Relaxed structures: CoNiGe2

In CoNiGe2, every Ge atom was replaced by Si or Sn. Each began in the structure of CoNiGe2, and the atoms and the lattice relaxed within its symmetry.

CoNiGe2 (Pmc21), relaxed in r2SCAN:
{"group": "Pmc2_1", "cell": {"a": 3.398, "b": 5.901, "c": 5.22}, "sites": [["Co", "2a", 0, 0.0484, 0.5051], ["Ge", "2a", 0, 0.3258, 0.1919], ["Ge", "2b", 0.5, 0.1614, 0.8062], ["Ni", "2b", 0.5, 0.4444, 0.4968]]}

CoNiGe2 (Pmc21), relaxed in PBEsol:
{"group": "Pmc2_1", "cell": {"a": 3.37, "b": 5.844, "c": 5.243}, "sites": [["Co", "2a", 0, 0.0528, 0.5069], ["Ge", "2a", 0, 0.3271, 0.1904], ["Ge", "2b", 0.5, 0.1603, 0.8072], ["Ni", "2b", 0.5, 0.4418, 0.4955]]}

CoNiSn2 (Pmma), spin-polarized, relaxed in PBEsol:
{"group": "Pmma", "cell": {"a": 5.011, "b": 3.917, "c": 6.79}, "sites": [["Co", "2a", 0, 0, 0], ["Ni", "2d", 0, 0.5, 0.5], ["Sn", "2e", 0.25, 0, 0.3306], ["Sn", "2f", 0.25, 0.5, 0.836]]}

CoNiSn2 (Pmc21), held on the lattice of CoNiGe2, relaxed in r2SCAN:
{"group": "Pmc2_1", "cell": {"a": 3.398, "b": 5.901, "c": 5.219}, "sites": [["Co", "2a", 0, 0.0565, 0.5122], ["Ni", "2b", 0.5, 0.4384, 0.4891], ["Sn", "2a", 0, 0.3356, 0.1909], ["Sn", "2b", 0.5, 0.1584, 0.8078]]}

CoNiSn2 (Pmc21), held on the lattice of CoNiGe2, relaxed in PBEsol:
{"group": "Pmc2_1", "cell": {"a": 3.37, "b": 5.844, "c": 5.243}, "sites": [["Co", "2a", 0, 0.0612, 0.5131], ["Ni", "2b", 0.5, 0.4345, 0.4883], ["Sn", "2a", 0, 0.3368, 0.1883], ["Sn", "2b", 0.5, 0.1574, 0.8103]]}
